Relaxed structures: NaCd

Films of NaCd with (010) faces were cut to different thicknesses. Each has the bulk's composition, and bare surfaces. Indices refer to the conventional cell of the ordered crystal (Pmmn). The in-plane lattice was held at the bulk's, and all atoms relaxed.

NaCd (Pmmn), relaxed in PBEsol (VASP):
{"group": "Pmmn", "origin": 2, "cell": {"a": 3.138, "b": 5.156, "c": 5.955}, "sites": [["Cd", "2a", 0.25, 0.25, 0.5903], ["Na", "2b", 0.25, 0.75, 0.8906]]}

The (010) surface of NaCd (Pmmn), 5.2 Å film, relaxed in PBEsol (VASP):
4
Lattice="5.9535 0 0 0 3.1375 0 0 0 15.6131" pbc="T T F"
Na 5.395 0 6.202
Cd 2.327 1.569 6.688
Cd 3.627 0 8.925
Na 0.559 1.569 9.411

The (010) surface of NaCd (Pmmn), 7.8 Å film, relaxed in PBEsol (VASP):
6
Lattice="5.9535 0 0 0 3.1375 0 0 0 18.2262" pbc="T T F"
Na 5.381 0 6.141
Cd 2.457 1.569 6.729
Cd 3.49 0 9.113
Na 0.413 1.569 9.113
Cd 2.457 1.569 11.497
Na 5.381 0 12.085

The (010) surface of NaCd (Pmmn), 10.5 Å film, relaxed in PBEsol (VASP):
8
Lattice="5.9535 0 0 0 3.1375 0 0 0 20.8394" pbc="T T F"
Na 0.687 0 5.695
Cd 3.67 1.569 6.721
Na 0.567 1.569 8.846
Cd 3.57 0 9.291
Cd 2.384 1.569 11.548
Na 5.386 0 11.994
Cd 2.283 0 14.118
Na 5.266 1.569 15.145

The (010) surface of NaCd (Pmmn), 13.1 Å film, relaxed in PBEsol (VASP):
10
Lattice="5.9535 0 0 0 3.1375 0 0 0 23.4525" pbc="T T F"
Na 0.258 0 5.728
Cd 3.232 1.569 6.779
Na 0.01 1.569 8.813
Cd 2.897 0 9.321
Na 4.918 0 11.726
Cd 1.867 1.569 11.726
Cd 2.897 0 14.132
Na 0.01 1.569 14.639
Cd 3.232 1.569 16.673
Na 0.258 0 17.725
